Monoclinic Au2Zr2MnF14 from first principles

The starting structure is that of Zr2Ag2ZnF14 (C2/m), with Zn replaced by Mn, and Ag replaced by Au.

VASP relaxed the atoms and the lattice in PBE+U, with PBE PAW potentials (F, Mn_pv, Zr_sv, Au), a 520 eV cutoff, Gaussian smearing of 0.05 eV, U = 3.9 eV on Mn d and 4×4×3 k-points along the computed cell's own vectors. r2SCAN was run once at that geometry, with no U, from the same starting spins. The spins are collinear and spin–orbit coupling is left out, so no moment has an orbital part. An atom's moment is the part within a sphere round it, so the atoms' moments needn't add up to the cell's. In a test, such moments on V to Ni lay typically 0.2 to 0.4 μB from measured ordered moments.

Computing times, on virtual CPUs of a shared Intel Xeon server
Method | k-points | Work | Runs | Total CPU time
PBE+U (VASP) | 4×4×3 | 1 cell of 19 atoms, relaxed | 2 | 63 min
r2SCAN (VASP) | 4×4×3 | 1 cell of 19 atoms, fixed geometry | 1 | 2.1 h
A total includes any relaxation, mostly from another method's geometry, and further runs for band edges, spin states, other properties or references, whose cells and meshes can differ.

The PBE+U formation energy is against the pure elements, each relaxed by the same method but with no U on Mn. It includes the fitted corrections of Wang et al. (2021) that the Materials Project uses: −0.462 eV for each F and −1.668 eV for each Mn. In a test on known compounds, such values lay typically 0.05 eV per atom from measured enthalpies, and over 0.18 in one case of ten. It doesn't show whether the crystal is stable against other compounds.

Net spin moment of the 19-atom cell: PBE+U gives 5.00 μB, r2SCAN gives 4.97 μB
Formation energy: PBE+U gives −2.995 eV/atom
Volume: PBE+U gives 15.94 Å³ per atom

In PBE+U the state given has parallel spins, and a gap at the computed k-points. Its spins started with sizes of 5 μB on Mn. The crystal was relaxed from a start with parallel spins. No other order was tried, so the true one is left open. The relaxation kept the symmetry of the atoms and their starting spins. Any distortions of under 0.02 Å were then averaged out.

The crystal is monoclinic (C2/m). Its 19-atom cell in JSON:
{"lattice_angstrom": [[4.6254, -3.3568, 0.0259], [4.6254, 3.3568, 0.0259], [-0.1052, 0.0, 9.7553]], "species": ["F", "F", "F", "F", "F", "F", "F", "F", "F", "F", "F", "F", "F", "F", "Mn", "Zr", "Zr", "Au", "Au"], "fractional": [[0.0, 0.0, 0.0], [0.2002, 0.6198, 0.8638], [0.6198, 0.2002, 0.8638], [0.6944, 0.6944, 0.8781], [0.0987, 0.0987, 0.7243], [0.0105, 0.6387, 0.6306], [0.6387, 0.0105, 0.6306], [0.5, 0.5, 0.5], [0.3613, 0.9895, 0.3694], [0.9895, 0.3613, 0.3694], [0.9013, 0.9013, 0.2757], [0.3056, 0.3056, 0.1219], [0.3802, 0.7998, 0.1362], [0.7998, 0.3802, 0.1362], [0.5, 0.5, 0.0], [0.8956, 0.8956, 0.8006], [0.1044, 0.1044, 0.1994], [0.3155, 0.3155, 0.6219], [0.6845, 0.6845, 0.3781]]}

Spin moments in μB, in the same order of atoms:
PBE+U: 0.00 0.02 0.02 0.01 0.00 0.00 0.00 0.00 0.00 0.00 0.00 0.01 0.02 0.02 4.68 0.02 0.02 0.00 0.00
r2SCAN: 0.00 0.02 0.02 0.02 0.00 0.00 0.00 0.00 0.00 0.00 0.00 0.02 0.02 0.02 4.60 0.02 0.02 0.01 0.01